Crystal record: BaCaTi2O6 (P-6m2)

BaCaTi2O6 was derived from BaCaMn2O6 (P-6m2; itself made from BaMnO3 by substitution) by replacing Mn by Ti.

Structure relaxed by PBE in the program VASP. Relaxed separately: the machine-learned potential MACE-MPA-0.

Computing times, on virtual CPUs of a shared server
Method | k-points | One run
PBE (VASP) | 7×7×7 | 3 min on 1 CPU
MACE-MPA-0 | n/a | under 1 s on 1 CPU
One run is the wall time to compute the 10-atom cell from scratch, at fixed geometry with those k-points, plus any analysis of its bands, orbitals and charges, which differs between methods.

A machine-learned potential finds that this structure, once disturbed, distorts and gains at least 192 meV per atom.

Property | Method and value
Band gap (eV) | PBE gives 1.62
Formation energy (eV/atom) | PBE gives −2.856
Volume per atom (Å³) | PBE gives 14.09, MACE-MPA-0 gives 13.97
Harmonic-mean electron mass (m_e) | PBE gives 0.862
Harmonic-mean hole mass (m_e) | PBE gives 3.13

In PBE the gap is direct; the valence edge is mainly O p; the conduction edge is mainly Ti d.

At 0 K, MACE-MPA-0 finds it unstable, with imaginary vibration at the zone centre (down to 197i cm⁻¹).

data_BaCaTi2O6
_symmetry_space_group_name_H-M 'P-6m2'
_symmetry_Int_Tables_number 187
_cell_length_a 5.66
_cell_length_b 5.66
_cell_length_c 5.077
_cell_angle_alpha 90
_cell_angle_beta 90
_cell_angle_gamma 120
loop_
_atom_site_label
_atom_site_fract_x
_atom_site_fract_y
_atom_site_fract_z
O1 0.309 0.1545 0.5
O2 0.1543 0.3086 0
Ca1 0.6667 0.3333 0
Ti1 0 0 0.2501
Ba1 0.3333 0.6667 0.5